Cs2GeCl2I2 (I4/mmm)

Cs2GeCl2I2 was derived from Cs2SnCl2I2 (I4/mmm) by replacing Sn by Ge.

How was it computed?
We optimised the atoms and lattice with plane-wave r2SCAN in our DFT code, keeping the symmetry. We then ran the hybrid HSE06 (our DFT code) on the result. For comparison we relaxed it with PBEsol (VASP).

Computing times, on virtual CPUs of a shared AMD EPYC server
Method | k-points | One run
r2SCAN (our DFT code) | 5×5×5 | 55 s on 1 CPU
PBEsol (VASP) | 5×5×5 | not given
TASK (VASP) | 5×5×5 | not given
TPSS (VASP) | 5×5×5 | not given
HSE06 (our DFT code) | 3×3×3 | 52 s on 1 CPU
One run is the wall time to compute the 7-atom cell from scratch, at fixed geometry with those k-points, plus any analysis of its bands, orbitals and charges, which differs between methods.

A machine-learned potential finds that this structure, once disturbed, distorts and gains at least 21 meV per atom. Spin-orbit coupling is left out of the properties listed below, though the crystal holds I. The formation energy's elemental references include the I2 molecule.

Where are the atoms?
The crystal is tetragonal (I4/mmm). Its primitive cell in POSCAR format:
Cs2GeCl2I2
1.0
0 -5.4159 0
0 0 -5.4159
9.3906 -2.7079 2.7079
Cl Ge I Cs
2 1 2 2
Direct
0.5 0 0
0 0.5 0
0 0 0
0.1609 0.8391 0.6783
0.8391 0.1609 0.3217
0.371 0.629 0.258
0.629 0.371 0.742

Ge has 4 Cl at 2.71 and 2 I at 3.02 Å.

What does the calculation predict?
Property | r2SCAN | HSE06 | PBEsol
Band gap (eV) | 1.86 | 2.29 | 1.48
Formation energy (eV/atom) | −1.529 | n/a | −1.408
Volume per atom (Å³) | 39.35 | n/a | 37.47
Bulk modulus (GPa) | n/a | n/a | 17
Harmonic-mean electron mass (m_e) | 0.294 | n/a | 0.258
Harmonic-mean hole mass (m_e) | 0.38 | n/a | 0.31

In r2SCAN the gap is direct; the valence edge is mainly I p, Cl p and Ge s; the conduction edge is mainly Ge p.

What is known of its stability?
At 0 K, r2SCAN finds it unstable, with imaginary vibration at the zone centre (down to 165i cm⁻¹).